Relaxed structures: MgZnO2

Hydrostatic pressure was applied to MgZnO2. The atoms and the lattice relaxed at each pressure.

MgZnO2 (C2/m), relaxed in r2SCAN+D3(BJ)-ATM (our DFT code):
{"group": "C2/m", "cell": {"a": 9.916, "b": 2.991, "c": 5.169, "beta": 100.04}, "sites": [["Mg", "4i", 0.1229, 0.5, 0.8733], ["O", "2a", 0, 0, 0], ["O", "2d", 0, 0.5, 0.5], ["O", "4i", 0.2478, 0, 0.7564], ["Zn", "4i", 0.1271, 0, 0.3754]]}

MgZnO2 (C2/m), at 2.5 GPa, relaxed in r2SCAN+D3(BJ)-ATM (our DFT code):
{"group": "C2/m", "cell": {"a": 9.873, "b": 2.977, "c": 5.146, "beta": 100.04}, "sites": [["Mg", "4i", 0.1229, 0.5, 0.8733], ["O", "2a", 0, 0, 0], ["O", "2d", 0, 0.5, 0.5], ["O", "4i", 0.2478, 0, 0.7566], ["Zn", "4i", 0.1272, 0, 0.3754]]}

MgZnO2 (C2/m), at 5 GPa, relaxed in r2SCAN+D3(BJ)-ATM (our DFT code):
{"group": "C2/m", "cell": {"a": 9.831, "b": 2.965, "c": 5.125, "beta": 100.03}, "sites": [["Mg", "4i", 0.1229, 0.5, 0.8734], ["O", "2a", 0, 0, 0], ["O", "2d", 0, 0.5, 0.5], ["O", "4i", 0.2477, 0, 0.7569], ["Zn", "4i", 0.1272, 0, 0.3753]]}

MgZnO2 (C2/m), at 7.5 GPa, relaxed in r2SCAN (our DFT code):
{"group": "C2/m", "cell": {"a": 9.815, "b": 2.96, "c": 5.117, "beta": 100.03}, "sites": [["Mg", "4i", 0.1229, 0.5, 0.8734], ["O", "2a", 0, 0, 0], ["O", "2d", 0, 0.5, 0.5], ["O", "4i", 0.2477, 0, 0.757], ["Zn", "4i", 0.1272, 0, 0.3753]]}

MgZnO2 (C2/m), at 7.5 GPa, relaxed in PBEsol (VASP):
{"group": "C2/m", "cell": {"a": 9.826, "b": 2.963, "c": 5.119, "beta": 100.0}, "sites": [["Mg", "4i", 0.1226, 0.5, 0.873], ["O", "2a", 0, 0, 0], ["O", "2d", 0, 0.5, 0.5], ["O", "4i", 0.2476, 0, 0.7576], ["Zn", "4i", 0.1276, 0, 0.3752]]}

MgZnO2 (C2/m), at 7.5 GPa, relaxed in r2SCAN+D3(BJ)-ATM (our DFT code):
{"group": "C2/m", "cell": {"a": 9.792, "b": 2.953, "c": 5.105, "beta": 100.03}, "sites": [["Mg", "4i", 0.1229, 0.5, 0.8735], ["O", "2a", 0, 0, 0], ["O", "2d", 0, 0.5, 0.5], ["O", "4i", 0.2477, 0, 0.7571], ["Zn", "4i", 0.1272, 0, 0.3753]]}

MgZnO2 (C2/m), at 10 GPa, relaxed in r2SCAN+D3(BJ)-ATM (our DFT code):
{"group": "C2/m", "cell": {"a": 9.755, "b": 2.941, "c": 5.086, "beta": 100.03}, "sites": [["Mg", "4i", 0.1229, 0.5, 0.8735], ["O", "2a", 0, 0, 0], ["O", "2d", 0, 0.5, 0.5], ["O", "4i", 0.2476, 0, 0.7573], ["Zn", "4i", 0.1272, 0, 0.3752]]}
